Computed properties of Hf2ZnC (P63/mmc)

Hf2ZnC was derived from Hf2InC (P63/mmc) by replacing In by Zn.

Method
Structure relaxed by r2SCAN in the program VASP. Also run on that structure: SCAN (VASP). Relaxed separately: PBEsol (VASP) and the machine-learned potential PET-OMat-S.

Computing times, on virtual CPUs of a shared Intel Xeon server
Method | k-points | One run
r2SCAN (VASP) | 14×14×3 | not given
r2SCAN (GPAW) | 14×14×3 | 3.4 min on 8 CPUs
PBEsol (VASP) | 14×14×3 | not given
SCAN (VASP) | 14×14×3 | not given
PET-OMat-S | n/a | under 1 s on 1 CPU
One run is the wall time to compute the 8-atom cell from scratch, at fixed geometry with those k-points, plus any analysis of its bands, orbitals and charges, which differs between methods.

The formation energy's elemental references include diamond-cubic C. The density of states is a broadened average over interpolated bands, and can be 20% or more from the value at the Fermi level itself.

Structure
data_Hf2ZnC
_symmetry_space_group_name_H-M 'P63/mmc'
_symmetry_Int_Tables_number 194
_cell_length_a 3.253
_cell_length_b 3.253
_cell_length_c 14.17
_cell_angle_alpha 90
_cell_angle_beta 90
_cell_angle_gamma 120
loop_
_atom_site_label
_atom_site_fract_x
_atom_site_fract_y
_atom_site_fract_z
C1 0 0 0
Zn1 0.6667 0.3333 0.25
Hf1 0.3333 0.6667 0.0889

Properties
Property | r2SCAN | PBEsol | PET-OMat-S | SCAN
Formation energy (eV/atom) | −0.658 | −0.585 | −0.609 | n/a
Volume per atom (Å³) | 16.23 | 15.93 | 16.54 | n/a
Bulk modulus (GPa) | n/a | n/a | 121 | n/a
Density of states at E_F (states/eV per atom) | 0.48 | 0.62 | n/a | 0.54

It has no band gap in r2SCAN, and the states at the Fermi level are mainly Hf d.

Stability
At 0 K, PET-OMat-S finds no imaginary vibration in a supercell of 32 atoms.